Computed properties of Pb3Sn3Se2Te4 (C2/m)

The starting structure is that of PbSnTe2 (R-3m), with 1/3 of the Te replaced by Se in one ordered arrangement.

We optimised the atoms and lattice with plane-wave r2SCAN in our DFT code, keeping the symmetry. For comparison we relaxed it with PBEsol (our DFT code) and the machine-learned potential PET-OMAD-S.

Computing times, on virtual CPUs of a shared AMD EPYC server
Method | k-points | One run
r2SCAN (our DFT code) | 6×3×6 | 84 s on 2 CPUs
r2SCAN (VASP) | 6×3×6 | not given
PBEsol (our DFT code) | 6×3×6 | 1.8 min on 1 CPU
MS-B86bl (VASP) | 6×3×6 | not given
r2SCAN+rVV10+SOC (our DFT code) | 6×3×6 | 76 s on 6 CPUs
HSE06 (our DFT code) | 3×2×3 | 65 s on 2 CPUs
PET-OMAD-S | n/a | under 1 s on 1 CPU
One run is the wall time to compute the 12-atom cell from scratch, at fixed geometry with those k-points, plus any analysis of its bands, orbitals and charges, which differs between methods. Semilocal runs correct the energies, forces and stresses of HSE06 (our DFT code) for a coarse k-mesh, and a single run's time leaves them out.

data_Pb3Sn3Se2Te4
_symmetry_space_group_name_H-M 'C2/m'
_symmetry_Int_Tables_number 12
_cell_length_a 19.613
_cell_length_b 4.47
_cell_length_c 9.008
_cell_angle_alpha 90
_cell_angle_beta 103.94
_cell_angle_gamma 90
loop_
_atom_site_label
_atom_site_fract_x
_atom_site_fract_y
_atom_site_fract_z
Se1 0.1611 0 0.0941
Sn1 0 0 0
Sn2 0.666 0 0.3105
Te1 0.17 0 0.5855
Te2 0.4968 0 0.2432
Pb1 0.3283 0 0.161
Pb2 0 0 0.5

Sn has 2 Se at 2.95 to 3.07 and 4 Te at 3.13 to 3.32 Å.

Formation energy (eV/atom): r2SCAN gives −0.423, PBEsol gives −0.373, PET-OMAD-S gives −0.372
Bulk modulus (GPa): PBEsol gives 47, PET-OMAD-S gives 42
Shear modulus (GPa): PBEsol gives 28, PET-OMAD-S gives 22

The polar vibrations of monochalcogenides of Ge, Sn or Pb are sensitive to the pseudopotential, the basis and, with a narrow gap or none, the k-mesh. Under one functional, two programs can differ on them by tens of cm⁻¹, and even on whether the cell is stable, so a difference between methods needn't come from the functional. At 0 K, PBEsol finds no imaginary vibration at the zone centre.